RuPtPd4Si6 (I-42m)

This crystal was built from PtNi2Si3 (P-4m2; itself made from NiSi2 by substitution) by replacing 50% of the Pt by Ru in an ordered pattern, then replacing Ni by Pd.

Method
Structure relaxed by LDA in the program VASP. Relaxed separately: the machine-learned potential PET-OMat-S.

Computing times, on virtual CPUs of a shared Intel Xeon (Granite Rapids) server
Method | k-points | One run
LDA (VASP) | 6×6×6 | not given
r2SCAN (our DFT code) | 6×6×6 | 5.6 min on 1 CPU
PET-OMat-S | n/a | under 1 s on 1 CPU
One run is the wall time to compute the 12-atom cell from scratch, at fixed geometry with those k-points, plus any analysis of its bands, orbitals and charges, which differs between methods.

The cell's proportions changed by 35% as it relaxed. A machine-learned potential finds that this structure, once disturbed, distorts and gains at least 146 meV per atom. The density of states is a broadened average over interpolated bands, and can be 20% or more from the value at the Fermi level itself.

Structure
The crystal is tetragonal (I-42m). Its primitive cell in extended XYZ format, in Å:
12
Lattice="-3.5731 3.5731 0 -3.5731 -3.5731 0 3.5731 0 7.2345" pbc="T T T"
Si 0 0 0
Si -3.573 0 0
Si 0 0 3.617
Si -3.573 0 3.617
Si -1.787 -1.787 0.032
Si -1.787 -1.787 7.202
Pd 1.787 -0.002 5.641
Pd -1.787 0.002 5.641
Pd -3.575 -1.787 1.593
Pd -3.572 1.787 1.593
Ru -1.787 -1.787 3.617
Pt -1.787 1.787 3.617

Stability
At 0 K, PET-OMat-S finds it unstable, with imaginary vibration at the zone centre (down to 101i cm⁻¹).

Properties
Formation energy (eV/atom): LDA gives −0.219, PET-OMat-S gives −0.202
Volume per atom (Å³): LDA gives 15.39, PET-OMat-S gives 16.09
Density of states within 0.4 eV of E_F (states/eV per atom): LDA gives 0.57

It has no band gap in LDA.